Relaxed structures: Zr3N4

In Zr3N4, every Zr atom was replaced by Ti, Ge or Hf. Each began in the structure of Zr3N4, and the atoms and the lattice relaxed within its symmetry.

Ti3N4 (I-43d), relaxed in PBEsol (our DFT code):
{"group": "I-43d", "cell": {"a": 6.23}, "sites": [["N", "16c", 0.0701, 0.4299, 0.5701], ["Ti", "12b", 0, 0.25, 0.875]]}

Ti3N4 (I-43d), relaxed in LDA (VASP):
{"group": "I-43d", "cell": {"a": 6.187}, "sites": [["N", "16c", 0.0721, 0.4279, 0.5721], ["Ti", "12b", 0, 0.25, 0.875]]}

Ge3N4 (I-43d), relaxed in r2SCAN (our DFT code):
{"group": "I-43d", "cell": {"a": 6.806}, "sites": [["Ge", "12b", 0, 0.25, 0.875], ["N", "16c", 0.0273, 0.0273, 0.0273]]}

Ge3N4 (I-43d), relaxed in LDA (VASP):
{"group": "I-43d", "cell": {"a": 6.821}, "sites": [["Ge", "12b", 0, 0.25, 0.875], ["N", "16c", 0.0247, 0.0247, 0.0247]]}

Hf3N4 (I-43d), relaxed in LDA (VASP):
{"group": "I-43d", "cell": {"a": 6.585}, "sites": [["Hf", "12b", 0, 0.25, 0.875], ["N", "16c", 0.0709, 0.4291, 0.5709]]}

Ti3N4 (I-43d), held on the lattice of Zr3N4, relaxed in r2SCAN (our DFT code):
{"group": "I-43d", "cell": {"a": 6.776}, "sites": [["N", "16c", 0.0148, 0.4852, 0.5148], ["Ti", "12b", 0, 0.25, 0.875]]}

Ti3N4 (I-43d), held on the lattice of Zr3N4, relaxed in PBEsol (our DFT code):
{"group": "I-43d", "cell": {"a": 6.703}, "sites": [["N", "16c", 0.0281, 0.4719, 0.5281], ["Ti", "12b", 0, 0.25, 0.875]]}

Ti3N4 (I-43d), held on the lattice of Zr3N4, relaxed in LDA (VASP):
{"group": "I-43d", "cell": {"a": 6.664}, "sites": [["N", "16c", 0.0308, 0.4692, 0.5308], ["Ti", "12b", 0, 0.25, 0.875]]}
